Relaxed structures: Ca2Au4AgAl3

In Ca2Au4AgAl3, one Au atom in 12 (site 2 of 3) was replaced by Cu or In. All runs used one cell of 30 atoms, in which the atoms and the lattice relaxed.

Ca2Au4AgAl3 (C222), relaxed in r2SCAN:
{"group": "C222", "cell": {"a": 6.113, "b": 6.147, "c": 10.969}, "sites": [["Ag", "2a", 0, 0, 0], ["Al", "2b", 0, 0.5, 0], ["Al", "4k", 0.25, 0.25, 0.3758], ["Au", "2c", 0, 0.5, 0.5], ["Au", "2d", 0, 0, 0.5], ["Au", "4k", 0.25, 0.25, 0.1505], ["Ca", "4k", 0.25, 0.25, 0.7487]]}

Ca2Au4AgAl3 (C222), relaxed in PBEsol:
{"group": "C222", "cell": {"a": 6.038, "b": 6.059, "c": 11.03}, "sites": [["Ag", "2a", 0, 0, 0], ["Al", "2b", 0, 0.5, 0], ["Al", "4k", 0.25, 0.25, 0.374], ["Au", "2c", 0, 0.5, 0.5], ["Au", "2d", 0, 0, 0.5], ["Au", "4k", 0.25, 0.25, 0.1508], ["Ca", "4k", 0.25, 0.25, 0.7502]]}

Cu substituting for Au (site 2 of 3) in Ca2Au4AgAl3 (C222), 1 in 12, relaxed in r2SCAN:
{"group": "C222", "cell": {"a": 6.065, "b": 18.64, "c": 10.823}, "sites": [["Ag", "2a", 0, 0, 0], ["Ag", "4g", 0, 0.3195, 0], ["Al", "2b", 0, 0.5, 0], ["Al", "4g", 0, 0.1728, 0], ["Al", "4k", 0.25, 0.25, 0.4044], ["Al", "8l", 0.2463, 0.0746, 0.6336], ["Au", "2c", 0, 0.5, 0.5], ["Au", "4h", 0, 0.1514, 0.5], ["Au", "4h", 0, 0.3441, 0.5], ["Au", "4k", 0.25, 0.25, 0.1741], ["Au", "8l", 0.2462, 0.4119, 0.8605], ["Ca", "4k", 0.25, 0.25, 0.7358], ["Ca", "8l", 0.2486, 0.4144, 0.2446], ["Cu", "2d", 0, 0, 0.5]]}

Cu substituting for Au (site 2 of 3) in Ca2Au4AgAl3 (C222), 1 in 12, relaxed in PBEsol:
{"group": "C222", "cell": {"a": 6.012, "b": 18.022, "c": 11.05}, "sites": [["Ag", "2a", 0, 0, 0], ["Ag", "4g", 0, 0.3298, 0], ["Al", "2b", 0, 0.5, 0], ["Al", "4g", 0, 0.169, 0], ["Al", "4k", 0.25, 0.25, 0.3812], ["Al", "8l", 0.2438, 0.0786, 0.6274], ["Au", "2c", 0, 0.5, 0.5], ["Au", "4h", 0, 0.1607, 0.5], ["Au", "4h", 0, 0.3365, 0.5], ["Au", "4k", 0.25, 0.25, 0.158], ["Au", "8l", 0.2495, 0.4155, 0.8505], ["Ca", "4k", 0.25, 0.25, 0.7443], ["Ca", "8l", 0.2486, 0.416, 0.249], ["Cu", "2d", 0, 0, 0.5]]}

In substituting for Au (site 2 of 3) in Ca2Au4AgAl3 (C222), 1 in 12, relaxed in r2SCAN:
{"group": "C222", "cell": {"a": 6.127, "b": 18.696, "c": 10.914}, "sites": [["Ag", "2a", 0, 0, 0], ["Ag", "4g", 0, 0.3202, 0], ["Al", "2b", 0, 0.5, 0], ["Al", "4g", 0, 0.1724, 0], ["Al", "4k", 0.25, 0.25, 0.393], ["Al", "8l", 0.2299, 0.4156, 0.6392], ["Au", "2c", 0, 0.5, 0.5], ["Au", "4h", 0, 0.1572, 0.5], ["Au", "4h", 0, 0.3378, 0.5], ["Au", "4k", 0.25, 0.25, 0.1668], ["Au", "8l", 0.2439, 0.4121, 0.8642], ["Ca", "4k", 0.25, 0.25, 0.7401], ["Ca", "8l", 0.2424, 0.0842, 0.2425], ["In", "2d", 0, 0, 0.5]]}

In substituting for Au (site 2 of 3) in Ca2Au4AgAl3 (C222), 1 in 12, relaxed in PBEsol:
{"group": "C222", "cell": {"a": 6.044, "b": 18.283, "c": 11.075}, "sites": [["Ag", "2a", 0, 0, 0], ["Ag", "4g", 0, 0.3244, 0], ["Al", "2b", 0, 0.5, 0], ["Al", "4g", 0, 0.1706, 0], ["Al", "4k", 0.25, 0.25, 0.3821], ["Al", "8l", 0.23, 0.414, 0.6376], ["Au", "2c", 0, 0.5, 0.5], ["Au", "4h", 0, 0.1605, 0.5], ["Au", "4h", 0, 0.3343, 0.5], ["Au", "4k", 0.25, 0.25, 0.1603], ["Au", "8l", 0.2448, 0.4137, 0.859], ["Ca", "4k", 0.25, 0.25, 0.7457], ["Ca", "8l", 0.2416, 0.0832, 0.2429], ["In", "2d", 0, 0, 0.5]]}
